Relaxed structures: MoRuGe4

Films of MoRuGe4 with (010) faces were cut to different thicknesses. Each has the bulk's composition, and bare surfaces. Indices refer to the conventional cell of the ordered crystal (P21/m). The in-plane lattice was held at the bulk's, and all atoms relaxed.

MoRuGe4 (P21/m), relaxed in PBEsol (GPAW):
{"group": "P2_1/m", "cell": {"a": 6.298, "b": 3.492, "c": 8.346, "beta": 90.91}, "sites": [["Ge", "2e", 0.0611, 0.25, 0.3595], ["Ge", "2e", 0.1403, 0.25, 0.9572], ["Ge", "2e", 0.3632, 0.75, 0.451], ["Ge", "2e", 0.4489, 0.75, 0.86], ["Mo", "2e", 0.2549, 0.25, 0.6654], ["Ru", "2e", 0.2512, 0.75, 0.1598]]}

The (010) surface of MoRuGe4 (P21/m), 3.5 Å film, relaxed in r2SCAN (VASP):
12
Lattice="8.3703 -0.0223 0 -0.1483 6.3057 0 0 0 14.748" pbc="T T F"
Ge 7.923 0.617 6.347
Ge 4.508 3.861 6.397
Ge 3.243 0.456 6.611
Mo 5.569 1.591 6.697
Ge 0.812 3.744 6.664
Ru 6.841 4.693 6.964
Ru 1.381 1.59 7.784
Ge 7.409 2.539 8.084
Mo 2.652 4.692 8.051
Ge 4.979 5.828 8.137
Ge 3.714 2.422 8.352
Ge 0.299 5.667 8.401

The (010) surface of MoRuGe4 (P21/m), 3.5 Å film, relaxed in PBEsol (GPAW):
12
Lattice="8.3466 0.0256 0 -0.1118 6.2988 0 0 0 14.748" pbc="T T F"
Ge 7.907 0.648 6.331
Ge 4.533 3.899 6.415
Ge 3.255 0.452 6.554
Mo 5.57 1.604 6.719
Ge 0.829 3.742 6.665
Ru 6.831 4.749 6.991
Ru 1.404 1.575 7.757
Mo 2.665 4.72 8.029
Ge 7.406 2.582 8.083
Ge 4.98 5.872 8.194
Ge 3.702 2.426 8.333
Ge 0.328 5.676 8.417

The (010) surface of MoRuGe4 (P21/m), 5.2 Å film, relaxed in r2SCAN (VASP):
18
Lattice="8.3703 -0.0223 0 -0.1483 6.3057 0 0 0 16.4961" pbc="T T F"
Ge 7.923 0.763 6.347
Ge 4.523 3.945 6.333
Ge 3.287 0.352 6.624
Mo 5.53 1.613 6.606
Ge 0.822 3.575 6.65
Ru 6.875 4.673 6.806
Ru 1.334 1.593 8.248
Ge 3.752 2.42 8.248
Ge 7.199 2.616 8.248
Mo 2.672 4.72 8.248
Ge 0.265 5.615 8.248
Ge 5.215 5.906 8.248
Ru 6.875 4.673 9.69
Ge 0.822 3.575 9.846
Ge 3.287 0.352 9.872
Mo 5.53 1.613 9.89
Ge 7.923 0.763 10.149
Ge 4.523 3.945 10.163

The (010) surface of MoRuGe4 (P21/m), 5.2 Å film, relaxed in PBEsol (GPAW):
18
Lattice="8.3466 0.0256 0 -0.1118 6.2988 0 0 0 16.4961" pbc="T T F"
Ge 4.535 3.985 6.347
Ge 7.9 0.808 6.361
Ge 3.271 0.376 6.635
Mo 5.52 1.643 6.616
Ge 0.853 3.556 6.65
Ru 6.885 4.709 6.802
Ru 1.346 1.581 8.248
Ge 3.748 2.442 8.248
Ge 7.176 2.666 8.248
Mo 2.693 4.737 8.248
Ge 0.3 5.593 8.248
Ge 5.247 5.937 8.248
Ru 6.885 4.709 9.694
Ge 0.853 3.556 9.846
Ge 3.271 0.376 9.861
Mo 5.52 1.643 9.88
Ge 7.9 0.808 10.135
Ge 4.535 3.985 10.149

The (010) surface of MoRuGe4 (P21/m), 7.0 Å film, relaxed in r2SCAN (VASP):
24
Lattice="8.3703 -0.0223 0 -0.1483 6.3057 0 0 0 18.2441" pbc="T T F"
Ge 4.54 3.911 6.329
Ge 7.97 0.829 6.371
Ge 3.435 0.18 6.502
Ge 0.831 3.532 6.573
Mo 5.55 1.6 6.66
Ru 6.882 4.695 6.834
Ge 3.714 2.339 8.195
Ge 7.226 2.673 8.239
Mo 2.685 4.685 8.229
Ge 0.301 5.558 8.198
Ru 1.283 1.638 8.345
Ge 5.181 5.864 8.26
Ru 6.939 4.645 9.899
Ge 3.041 0.419 9.984
Ge 7.921 0.726 10.046
Mo 5.537 1.598 10.015
Ge 0.996 3.61 10.006
Ge 4.508 3.944 10.049
Ru 1.34 1.589 11.411
Mo 2.672 4.683 11.584
Ge 7.391 2.751 11.671
Ge 4.787 6.103 11.742
Ge 3.682 2.372 11.915
Ge 0.252 5.455 11.873

The (010) surface of MoRuGe4 (P21/m), 7.0 Å film, relaxed in PBEsol (GPAW):
24
Lattice="8.3466 0.0256 0 -0.1118 6.2988 0 0 0 18.2441" pbc="T T F"
Ge 7.936 0.866 6.385
Ge 4.546 3.951 6.365
Ge 3.353 0.264 6.547
Ge 0.863 3.522 6.59
Mo 5.534 1.626 6.681
Ru 6.883 4.734 6.844
Ge 3.711 2.359 8.214
Ge 7.2 2.724 8.248
Mo 2.703 4.702 8.238
Ge 0.329 5.541 8.209
Ru 1.304 1.624 8.34
Ge 5.192 5.9 8.264
Ru 6.93 4.7 9.904
Ge 3.043 0.425 9.98
Ge 7.906 0.783 10.035
Mo 5.532 1.622 10.006
Ge 1.035 3.601 9.996
Ge 4.524 3.966 10.03
Ru 1.351 1.59 11.4
Mo 2.701 4.698 11.564
Ge 7.372 2.803 11.654
Ge 4.882 6.06 11.697
Ge 3.689 2.374 11.879
Ge 0.299 5.458 11.859
